Relaxed structures: Sr9In3O2

In Sr9In3O2, one In atom in 9 (site 1 of 2) was replaced by Ga or Pb. All runs used one cell of 42 atoms, in which the atoms and the lattice relaxed.

Sr9In3O2 (P-3), relaxed in r2SCAN:
{"group": "P-3", "cell": {"a": 7.484, "c": 9.162}, "sites": [["In", "1a", 0, 0, 0], ["In", "2d", "1/3", "2/3", 0.6639], ["O", "2d", "1/3", "2/3", 0.164], ["Sr", "3e", 0, 0.5, 0], ["Sr", "6g", 0.1728, 0.8264, 0.3237]]}

Sr9In3O2 (P-3), relaxed in PBEsol:
{"group": "P-3", "cell": {"a": 7.396, "c": 9.053}, "sites": [["In", "1a", 0, 0, 0], ["In", "2d", "1/3", "2/3", 0.3366], ["O", "2d", "1/3", "2/3", 0.8358], ["Sr", "3e", 0, 0.5, 0], ["Sr", "6g", 0.1728, 0.346, 0.676]]}

Sr9In3O2 (P-3), relaxed in r2SCAN+SOC:
{"group": "P-3", "cell": {"a": 7.482, "c": 9.161}, "sites": [["In", "1a", 0, 0, 0], ["In", "2d", "1/3", "2/3", 0.664], ["O", "2d", "1/3", "2/3", 0.164], ["Sr", "3e", 0, 0.5, 0], ["Sr", "6g", 0.1729, 0.8266, 0.3237]]}

Sr9In3O2 (P-3), relaxed in HSE06:
{"group": "P-3", "cell": {"a": 7.517, "c": 9.177}, "sites": [["In", "1a", 0, 0, 0], ["In", "2d", "1/3", "2/3", 0.3364], ["O", "2d", "1/3", "2/3", 0.8351], ["Sr", "3e", 0, 0.5, 0], ["Sr", "6g", 0.1734, 0.3478, 0.6765]]}

Sr9In3O2 (P-3), relaxed in HSEsol:
{"group": "P-3", "cell": {"a": 7.421, "c": 9.059}, "sites": [["In", "1a", 0, 0, 0], ["In", "2d", "1/3", "2/3", 0.3368], ["O", "2d", "1/3", "2/3", 0.8358], ["Sr", "3e", 0, 0.5, 0], ["Sr", "6g", 0.1733, 0.3478, 0.6767]]}

Ga substituting for In (site 1 of 2) in Sr9In3O2 (P-3), 1 in 9, relaxed in r2SCAN:
{"group": "R-3", "cell": {"a": 12.939, "c": 27.446}, "sites": [["Ga", "3a", 0, 0, 0], ["In", "6c", 0, 0, 0.3334], ["In", "18f", 0.0001, 0.667, 0.7786], ["O", "18f", 0.0001, 0.3324, 0.0545], ["Sr", "9e", 0, 0.5, 0], ["Sr", "18f", 0.0004, 0.1718, 0.1071], ["Sr", "18f", 0.001, 0.827, 0.5588], ["Sr", "18f", 0.0011, 0.174, 0.7748], ["Sr", "18f", 0.0018, 0.501, 0.6666]]}

Ga substituting for In (site 1 of 2) in Sr9In3O2 (P-3), 1 in 9, relaxed in PBEsol:
{"group": "R-3", "cell": {"a": 12.788, "c": 27.124}, "sites": [["Ga", "3a", 0, 0, 0], ["In", "6c", 0, 0, 0.3334], ["In", "18f", 0.0001, 0.667, 0.7788], ["O", "18f", 0.0001, 0.3326, 0.0546], ["Sr", "9e", 0, 0.5, 0], ["Sr", "18f", 0.0004, 0.1717, 0.1073], ["Sr", "18f", 0.001, 0.8273, 0.5587], ["Sr", "18f", 0.001, 0.1737, 0.7749], ["Sr", "18f", 0.0017, 0.5009, 0.6666]]}

Ga substituting for In (site 1 of 2) in Sr9In3O2 (P-3), 1 in 9, relaxed in r2SCAN+SOC:
{"group": "R-3", "cell": {"a": 12.933, "c": 27.442}, "sites": [["Ga", "3a", 0, 0, 0], ["In", "6c", 0, 0, 0.3333], ["In", "18f", 0.0001, 0.667, 0.7786], ["O", "18f", 0.0001, 0.3324, 0.0545], ["Sr", "9e", 0, 0.5, 0], ["Sr", "18f", 0.0004, 0.1717, 0.1071], ["Sr", "18f", 0.001, 0.1739, 0.7748], ["Sr", "18f", 0.0011, 0.8272, 0.5587], ["Sr", "18f", 0.0017, 0.5009, 0.6666]]}

Ga substituting for In (site 1 of 2) in Sr9In3O2 (P-3), 1 in 9, relaxed in HSE06:
{"group": "R-3", "cell": {"a": 12.997, "c": 27.486}, "sites": [["Ga", "3a", 0, 0, 0], ["In", "6c", 0, 0, 0.3334], ["In", "18f", 0, 0.333, 0.2213], ["O", "18f", 0.0001, 0.3324, 0.0548], ["Sr", "9e", 0, 0.5, 0], ["Sr", "18f", 0.0006, 0.1727, 0.1072], ["Sr", "18f", 0.0009, 0.8263, 0.5588], ["Sr", "18f", 0.0011, 0.1747, 0.7747], ["Sr", "18f", 0.0016, 0.5009, 0.6666]]}

Ga substituting for In (site 1 of 2) in Sr9In3O2 (P-3), 1 in 9, relaxed in HSEsol:
{"group": "R-3", "cell": {"a": 12.832, "c": 27.135}, "sites": [["Ga", "3a", 0, 0, 0], ["In", "6c", 0, 0, 0.3334], ["In", "18f", 0, 0.667, 0.7789], ["O", "18f", 0.0001, 0.3325, 0.0546], ["Sr", "9e", 0, 0.5, 0], ["Sr", "18f", 0.0006, 0.1727, 0.1071], ["Sr", "18f", 0.0007, 0.8262, 0.5589], ["Sr", "18f", 0.0012, 0.1747, 0.7747], ["Sr", "18f", 0.0016, 0.5009, 0.6666]]}

Pb substituting for In (site 1 of 2) in Sr9In3O2 (P-3), 1 in 9, relaxed in r2SCAN:
{"group": "R-3", "cell": {"a": 12.942, "c": 27.491}, "sites": [["In", "6c", 0, 0, 0.3338], ["In", "18f", 0, 0.3322, 0.2216], ["O", "18f", 0.0002, 0.3321, 0.0546], ["Pb", "3a", 0, 0, 0], ["Sr", "9e", 0, 0.5, 0], ["Sr", "18f", 0.0007, 0.1737, 0.7746], ["Sr", "18f", 0.0007, 0.1725, 0.108], ["Sr", "18f", 0.0012, 0.8271, 0.5586], ["Sr", "18f", 0.0013, 0.5007, 0.6666]]}

Pb substituting for In (site 1 of 2) in Sr9In3O2 (P-3), 1 in 9, relaxed in PBEsol:
{"group": "R-3", "cell": {"a": 12.791, "c": 27.175}, "sites": [["In", "6c", 0, 0, 0.3336], ["In", "18f", 0, 0.6675, 0.7785], ["O", "18f", 0.0002, 0.3323, 0.0547], ["Pb", "3a", 0, 0, 0], ["Sr", "9e", 0, 0.5, 0], ["Sr", "18f", 0.0006, 0.1726, 0.1082], ["Sr", "18f", 0.0006, 0.1735, 0.7746], ["Sr", "18f", 0.001, 0.8273, 0.5586], ["Sr", "18f", 0.0011, 0.5006, 0.6666]]}

Pb substituting for In (site 1 of 2) in Sr9In3O2 (P-3), 1 in 9, relaxed in r2SCAN+SOC:
{"group": "R-3", "cell": {"a": 12.936, "c": 27.476}, "sites": [["In", "6c", 0, 0, 0.3337], ["In", "18f", 0.0001, 0.6676, 0.7784], ["O", "18f", 0.0002, 0.332, 0.0545], ["Pb", "3a", 0, 0, 0], ["Sr", "9e", 0, 0.5, 0], ["Sr", "18f", 0.0006, 0.1736, 0.7747], ["Sr", "18f", 0.0006, 0.1725, 0.108], ["Sr", "18f", 0.0011, 0.5006, 0.6666], ["Sr", "18f", 0.0012, 0.8272, 0.5586]]}

Pb substituting for In (site 1 of 2) in Sr9In3O2 (P-3), 1 in 9, relaxed in HSE06:
{"group": "R-3", "cell": {"a": 12.988, "c": 27.557}, "sites": [["In", "6c", 0, 0, 0.3346], ["In", "18f", 0.0002, 0.6685, 0.7785], ["O", "18f", 0.0003, 0.3318, 0.0548], ["Pb", "3a", 0, 0, 0], ["Sr", "9e", 0, 0.5, 0], ["Sr", "18f", 0.0007, 0.1744, 0.7746], ["Sr", "18f", 0.0007, 0.1725, 0.1078], ["Sr", "18f", 0.0017, 0.8264, 0.5586], ["Sr", "18f", 0.0019, 0.501, 0.6666]]}

Pb substituting for In (site 1 of 2) in Sr9In3O2 (P-3), 1 in 9, relaxed in HSEsol:
{"group": "R-3", "cell": {"a": 12.821, "c": 27.21}, "sites": [["In", "6c", 0, 0, 0.3345], ["In", "18f", 0.0003, 0.6683, 0.7786], ["O", "18f", 0.0002, 0.332, 0.0546], ["Pb", "3a", 0, 0, 0], ["Sr", "9e", 0, 0.5, 0], ["Sr", "18f", 0.0004, 0.1726, 0.1079], ["Sr", "18f", 0.0006, 0.1742, 0.7744], ["Sr", "18f", 0.0013, 0.8262, 0.5587], ["Sr", "18f", 0.0017, 0.501, 0.6667]]}
